Monoclinic In3Al2PSb4 from first principles

The starting structure is that of InSb (F-43m), with 1/5 of the Sb replaced by P and 2/5 of the In replaced by Al in one ordered arrangement.

We optimised the atoms and lattice with plane-wave r2SCAN in VASP, keeping the symmetry. We then ran the hybrid HSE06 (VASP) on the result. For comparison we relaxed it with PBEsol (VASP).

Computing times, on virtual CPUs of a shared Intel Xeon server
Method | k-points | One run
r2SCAN (VASP) | 6×6×6 | 5.5 min on 4 CPUs
PBEsol (VASP) | 6×6×6 | 4.3 min on 2 CPUs
MS-PBEl (VASP) | 6×6×6 | 7.6 min on 2 CPUs
HSE06 (VASP) | 3×3×3 | 3.3 min on 16 CPUs
One run is the wall time to compute the 10-atom cell from scratch, at fixed geometry with those k-points, plus any analysis of its bands, orbitals and charges, which differs between methods.

Spin-orbit coupling is left out of the properties listed below, though the crystal holds Sb. The formation energy's elemental references include orthorhombic P.

data_In3Al2PSb4
_symmetry_space_group_name_H-M 'Cm'
_symmetry_Int_Tables_number 8
_cell_length_a 14.674
_cell_length_b 4.418
_cell_length_c 10.821
_cell_angle_alpha 90
_cell_angle_beta 119.57
_cell_angle_gamma 90
loop_
_atom_site_label
_atom_site_fract_x
_atom_site_fract_y
_atom_site_fract_z
Al1 0.2061 0 0.8309
Al2 0.7857 0 0.1699
P1 0.2094 0 0.0537
In1 0.0166 0 0.0023
In2 0.5963 0 0.4094
In3 0.3968 0 0.5899
Sb1 0.7919 0 0.4207
Sb2 0.3961 0 0.8494
Sb3 0.9882 0 0.2431
Sb4 0.6129 0 0.6807

Property | r2SCAN | HSE06 | PBEsol
Band gap (eV) | 0.56 | 0.82 | 0.17
Formation energy (eV/atom) | −0.272 | n/a | −0.117
Volume per atom (Å³) | 30.51 | n/a | 30.12
Bulk modulus (GPa) | n/a | n/a | 51

In r2SCAN the gap is direct; the valence edge is mainly Sb p.

At 0 K, PBEsol finds no imaginary vibration at the zone centre.